Relaxed structures: Al2B5N7

The amount of C in Al2B5N7 was varied, by putting it in place of one N atom (site 4 of 7) in cells of 56 and 14 atoms. In each cell the atoms and the lattice relaxed.

Al2B5N7 (R3m), relaxed in HSE06:
{"group": "R3m", "cell": {"a": 2.71, "c": 46.764}, "sites": [["Al", "3a", 0, 0, 0.7136], ["Al", "3a", 0, 0, 0.8583], ["B", "3a", 0, 0, 0.1404], ["B", "3a", 0, 0, 0.285], ["B", "3a", 0, 0, 0.4296], ["B", "3a", 0, 0, 0.5743], ["B", "3a", 0, 0, 0.9957], ["N", "3a", 0, 0, 0.1075], ["N", "3a", 0, 0, 0.2522], ["N", "3a", 0, 0, 0.3971], ["N", "3a", 0, 0, 0.5418], ["N", "3a", 0, 0, 0.6734], ["N", "3a", 0, 0, 0.8181], ["N", "3a", 0, 0, 0.9628]]}

C substituting for N (site 4 of 7) in Al2B5N7 (R3m), 3.57% C, spin-polarized, relaxed in r2SCAN:
{"group": "R3m", "cell": {"a": 5.444, "c": 47.061}, "sites": [["Al", "3a", 0, 0, 0.7136], ["Al", "3a", 0, 0, 0.8593], ["Al", "9b", 0.0004, 0.5002, 0.7134], ["Al", "9b", 0.0009, 0.5004, 0.8579], ["B", "3a", 0, 0, 0.1402], ["B", "3a", 0, 0, 0.2853], ["B", "3a", 0, 0, 0.429], ["B", "3a", 0, 0, 0.5742], ["B", "3a", 0, 0, 0.9957], ["B", "9b", 0.0004, 0.5002, 0.2851], ["B", "9b", 0.1668, 0.3336, 0.3291], ["B", "9b", 0.1669, 0.3338, 0.7626], ["B", "9b", 0.1672, 0.3344, 0.4734], ["B", "9b", 0.1677, 0.3354, 0.9078], ["C", "3a", 0, 0, 0.8187], ["N", "3a", 0, 0, 0.1073], ["N", "3a", 0, 0, 0.2528], ["N", "3a", 0, 0, 0.3967], ["N", "3a", 0, 0, 0.5417], ["N", "3a", 0, 0, 0.6736], ["N", "3a", 0, 0, 0.963], ["N", "9b", 0.0002, 0.5001, 0.6735], ["N", "9b", 0.0009, 0.5004, 0.8179], ["N", "9b", 0.0009, 0.5004, 0.2525], ["N", "9b", 0.0018, 0.5009, 0.1071], ["N", "9b", 0.1668, 0.3336, 0.2964], ["N", "9b", 0.1668, 0.3337, 0.7302], ["N", "9b", 0.1684, 0.3367, 0.8758]]}

C substituting for N (site 4 of 7) in Al2B5N7 (R3m), 3.57% C, spin-polarized, relaxed in PBEsol:
{"group": "R3m", "cell": {"a": 5.427, "c": 47.163}, "sites": [["Al", "3a", 0, 0, 0.141], ["Al", "3a", 0, 0, 0.2865], ["Al", "9b", 0.1669, 0.3338, 0.62], ["Al", "9b", 0.1671, 0.3342, 0.4757], ["B", "3a", 0, 0, 0.0044], ["B", "3a", 0, 0, 0.4256], ["B", "3a", 0, 0, 0.5708], ["B", "3a", 0, 0, 0.7146], ["B", "3a", 0, 0, 0.8599], ["B", "9b", 0.0001, 0.5, 0.5705], ["B", "9b", 0.0002, 0.5001, 0.0043], ["B", "9b", 0.0011, 0.5005, 0.8599], ["B", "9b", 0.002, 0.501, 0.4253], ["B", "9b", 0.1669, 0.3338, 0.0481], ["C", "3a", 0, 0, 0.1816], ["N", "3a", 0, 0, 0.0371], ["N", "3a", 0, 0, 0.3266], ["N", "3a", 0, 0, 0.458], ["N", "3a", 0, 0, 0.6031], ["N", "3a", 0, 0, 0.7471], ["N", "3a", 0, 0, 0.8927], ["N", "9b", 0.0003, 0.5001, 0.037], ["N", "9b", 0.0003, 0.5002, 0.6029], ["N", "9b", 0.0035, 0.5018, 0.4572], ["N", "9b", 0.1668, 0.3335, 0.6601], ["N", "9b", 0.1668, 0.3336, 0.5157], ["N", "9b", 0.1671, 0.3342, 0.0807], ["N", "9b", 0.1675, 0.335, 0.2262]]}

C substituting for N (site 4 of 7) in Al2B5N7 (R3m), 14.3% C, relaxed in r2SCAN:
14
Lattice="1.3629 2.3607 0 -1.3629 2.3607 0 0 -1.5738 15.8971" pbc="T T T"
B 0 0 0.202
N 0 0 1.738
B 0 3.148 2.269
N 0 3.148 3.797
B 0 1.574 4.346
N 0 1.574 5.847
Al 0 0 6.693
C 0 0 8.658
B 0 3.148 9.327
N 0 3.148 10.854
B 0 1.574 11.392
N 0 1.574 12.912
Al 0 0 13.697
N 0 0 15.573

C substituting for N (site 4 of 7) in Al2B5N7 (R3m), 14.3% C, relaxed in PBEsol:
14
Lattice="1.3582 2.3525 0 -1.3582 2.3525 0 0 -1.5684 15.9295" pbc="T T T"
B 0 0 0.205
N 0 0 1.744
B 0 3.137 2.269
N 0 3.137 3.802
B 0 1.568 4.344
N 0 1.568 5.846
Al 0 0 6.726
C 0 0 8.691
B 0 3.137 9.343
N 0 3.137 10.874
B 0 1.568 11.406
N 0 1.568 12.927
Al 0 0 13.731
N 0 0 15.616

C substituting for N (site 4 of 7) in Al2B5N7 (R3m), 14.3% C, relaxed in HSE06:
14
Lattice="1.3583 2.3527 0 -1.3583 2.3527 0 0 -1.5685 15.8651" pbc="T T T"
B 0 0 0.207
N 0 0 1.736
B 0 3.137 2.264
N 0 3.137 3.788
B 0 1.568 4.329
N 0 1.568 5.831
Al 0 0 6.662
C 0 0 8.634
B 0 3.137 9.32
N 0 3.137 10.836
B 0 1.568 11.372
N 0 1.568 12.885
Al 0 0 13.677
N 0 0 15.548
